Relaxed structures: Bi2O2Se

In Bi2O2Se, every Bi atom was replaced by As or Sb. Each began in the structure of Bi2O2Se, and the atoms and the lattice relaxed within its symmetry.

Bi2O2Se (I4/mmm), relaxed in optB88-vdW (SIESTA):
{"group": "I4/mmm", "cell": {"a": 3.963, "c": 12.504}, "sites": [["Bi", "4e", 0, 0, 0.3536], ["O", "4d", 0, 0.5, 0.25], ["Se", "2a", 0, 0, 0]]}

As2O2Se (I4/mmm), unstable to distortion according to a learned potential, relaxed in N12 (VASP):
{"group": "I4/mmm", "cell": {"a": 3.542, "c": 10.978}, "sites": [["As", "4e", 0, 0, 0.3501], ["O", "4d", 0, 0.5, 0.25], ["Se", "2a", 0, 0, 0]]}

As2O2Se (I4/mmm), unstable to distortion according to a learned potential, relaxed in SCAN (VASP):
{"group": "I4/mmm", "cell": {"a": 3.569, "c": 11.126}, "sites": [["As", "4e", 0, 0, 0.3504], ["O", "4d", 0, 0.5, 0.25], ["Se", "2a", 0, 0, 0]]}

As2O2Se (I4/mmm), unstable to distortion according to a learned potential, relaxed in optB88-vdW (SIESTA):
{"group": "I4/mmm", "cell": {"a": 3.662, "c": 11.43}, "sites": [["As", "4e", 0, 0, 0.3501], ["O", "4d", 0, 0.5, 0.25], ["Se", "2a", 0, 0, 0]]}

Sb2O2Se (I4/mmm), unstable to distortion according to a learned potential, relaxed in N12 (VASP):
{"group": "I4/mmm", "cell": {"a": 3.748, "c": 11.643}, "sites": [["O", "4d", 0, 0.5, 0.25], ["Sb", "4e", 0, 0, 0.3539], ["Se", "2a", 0, 0, 0]]}

Sb2O2Se (I4/mmm), unstable to distortion according to a learned potential, relaxed in SCAN (VASP):
{"group": "I4/mmm", "cell": {"a": 3.769, "c": 11.824}, "sites": [["O", "4d", 0, 0.5, 0.25], ["Sb", "4e", 0, 0, 0.3534], ["Se", "2a", 0, 0, 0]]}

Sb2O2Se (I4/mmm), unstable to distortion according to a learned potential, relaxed in optB88-vdW (SIESTA):
{"group": "I4/mmm", "cell": {"a": 3.865, "c": 12.124}, "sites": [["O", "4d", 0, 0.5, 0.25], ["Sb", "4e", 0, 0, 0.3536], ["Se", "2a", 0, 0, 0]]}
